Relaxed structures: CdTe

Biaxial strain was applied to CdTe in the (001) plane. Positive strain is tensile. The atoms and the rest of the lattice relaxed, so that the only stress is the imposed one.

CdTe (F-43m), -3% biaxial strain in the (001) plane, relaxed in PBEsol (VASP):
{"group": "I-4m2", "cell": {"a": 4.453, "c": 6.751}, "sites": [["Cd", "2a", 0, 0, 0], ["Te", "2d", 0, 0.5, 0.75]]}

CdTe (F-43m), -3% biaxial strain in the (001) plane, other dimensions held, relaxed in PBEsol (VASP):
{"group": "I-4m2", "cell": {"a": 4.453, "c": 6.493}, "sites": [["Cd", "2a", 0, 0, 0], ["Te", "2d", 0, 0.5, 0.75]]}
